Relaxed structures: InGa3S4

In InGa3S4, one Ga atom in 12 (site 1 of 3) was replaced by Si, Zn or Sn. All runs used one cell of 32 atoms, in which the atoms and the lattice relaxed.

Si substituting for Ga (site 1 of 3) in InGa3S4 (P3m1), 1 in 12, spin-polarized, relaxed in PBE+D3(BJ) (GPAW):
{"group": "P3m1", "cell": {"a": 7.333, "c": 15.565}, "sites": [["Ga", "1a", 0, 0, 0.177], ["Ga", "1c", "2/3", "1/3", 0.66], ["Ga", "3d", 0.1668, 0.3335, 0.6609], ["Ga", "3d", 0.5034, 0.0068, 0.1722], ["Ga", "3d", 0.5058, 0.0117, 0.329], ["In", "1c", "2/3", "1/3", 0.8284], ["In", "3d", 0.1666, 0.3333, 0.8289], ["S", "1a", 0, 0, 0.592], ["S", "1a", 0, 0, 0.913], ["S", "1c", "2/3", "1/3", 0.0992], ["S", "1c", "2/3", "1/3", 0.4042], ["S", "3d", 0.0011, 0.5006, 0.5914], ["S", "3d", 0.1585, 0.317, 0.3941], ["S", "3d", 0.1656, 0.3312, 0.1079], ["S", "3d", 0.5, 0.0001, 0.9128], ["Si", "1a", 0, 0, 0.3344]]}

Zn substituting for Ga (site 1 of 3) in InGa3S4 (P3m1), 1 in 12, spin-polarized, relaxed in PBE+D3(BJ) (GPAW):
{"group": "P3m1", "cell": {"a": 7.366, "c": 15.408}, "sites": [["Ga", "1a", 0, 0, 0.177], ["Ga", "1c", "2/3", "1/3", 0.6596], ["Ga", "3d", 0.0011, 0.5006, 0.1719], ["Ga", "3d", 0.0039, 0.5019, 0.3314], ["Ga", "3d", 0.1668, 0.3335, 0.6591], ["In", "1c", "2/3", "1/3", 0.8297], ["In", "3d", 0.1668, 0.3336, 0.8291], ["S", "1a", 0, 0, 0.5906], ["S", "1a", 0, 0, 0.913], ["S", "1c", "2/3", "1/3", 0.1041], ["S", "1c", "2/3", "1/3", 0.3966], ["S", "3d", 0.0004, 0.5002, 0.9136], ["S", "3d", 0.1659, 0.3318, 0.1041], ["S", "3d", 0.1679, 0.3358, 0.3973], ["S", "3d", 0.5002, 0.0004, 0.5905], ["Zn", "1a", 0, 0, 0.3381]]}

Sn substituting for Ga (site 1 of 3) in InGa3S4 (P3m1), 1 in 12, relaxed in PBE+D3(BJ) (GPAW):
{"group": "P3m1", "cell": {"a": 7.396, "c": 15.676}, "sites": [["Ga", "1a", 0, 0, 0.1596], ["Ga", "1c", "2/3", "1/3", 0.6623], ["Ga", "3d", 0.0026, 0.5013, 0.1715], ["Ga", "3d", 0.0026, 0.5013, 0.3292], ["Ga", "3d", 0.1668, 0.3336, 0.6617], ["In", "1c", "2/3", "1/3", 0.8291], ["In", "3d", 0.1667, 0.3334, 0.8289], ["S", "1a", 0, 0, 0.5941], ["S", "1a", 0, 0, 0.9113], ["S", "1c", "2/3", "1/3", 0.1069], ["S", "1c", "2/3", "1/3", 0.3953], ["S", "3d", 0.0001, 0.5, 0.9113], ["S", "3d", 0.1715, 0.3431, 0.1005], ["S", "3d", 0.1799, 0.3598, 0.4049], ["S", "3d", 0.5003, 0.0007, 0.5943], ["Sn", "1a", 0, 0, 0.3347]]}
